Crystal record: Li4H8O4I2BrCl (Pm)

Li4H8O4I2BrCl was built from LiH2OCl (Cmcm) by replacing 75% of the Cl by Br in an ordered pattern, then replacing 66.7% of the Br by I in an ordered pattern.

How was it computed?
VASP relaxed the cell in PBEsol, with PBE PAW potentials (H, Li_sv, O, Cl, Br, I), a 520 eV cutoff, Gaussian smearing of 0.02 eV. That geometry also served for the hybrid HSE06@PBE (GPAW).

Computing times, on virtual CPUs of a shared server
Method | k-points | One run
PBEsol (VASP) | 4×4×3 | not given
r2SCAN (VASP) | 4×4×3 | not given
HSE06@PBE (GPAW) | 2×2×2 | 90 s on 4 CPUs
One run is the wall time to compute the 20-atom cell from scratch, at fixed geometry with those k-points, plus any analysis of its bands, orbitals and charges, which differs between methods.

Spin-orbit coupling is left out of the properties listed below, though the crystal holds I. The formation energy's elemental references include the Br2 molecule and the I2 molecule.

What does the calculation predict?
Property | Method and value
Band gap (eV) | PBEsol gives 4.00, HSE06@PBE gives 5.22
Formation energy (eV/atom) | PBEsol gives −1.317
Volume per atom (Å³) | PBEsol gives 13.30

In PBEsol the gap is direct; the valence edge is mainly Br p and I p. The machine-learned potential MACE-MPA-0 disagrees on the volume per atom, giving 14.72 Å³.

What is known of its stability?
At 0 K, the machine-learned potential MACE-MPA-0 finds no imaginary vibration in a supercell of 80 atoms. Its PBEsol energy of mixing from Li4H8O4Br3Cl and Li4H8O4I3Cl in the Pm structure is +5 meV/atom.

Where are the atoms?
The crystal is monoclinic, Pm (No. 6), with a = 5.763 Å, b = 7.880 Å, c = 5.861 Å, β = 92.4°. Its sites are H 2c (0.091, 0.305, 0.288), 2c (0.728, 0.197, 0.895), 2c (0.306, 0.313, 0.137), 2c (0.897, 0.178, 0.696); Li 2c (0.465, 0.222, 0.533), 1a (0.210, 0, 0.145), 1b (0.800, 1/2, 0.735); O 2c (0.758, 0.242, 0.741), 2c (0.239, 0.243, 0.260); I 1b (0.291, 1/2, 0.793), 1a (0.718, 0, 0.220); Cl 1a (0.215, 0, 0.722); Br 1b (0.795, 1/2, 0.287).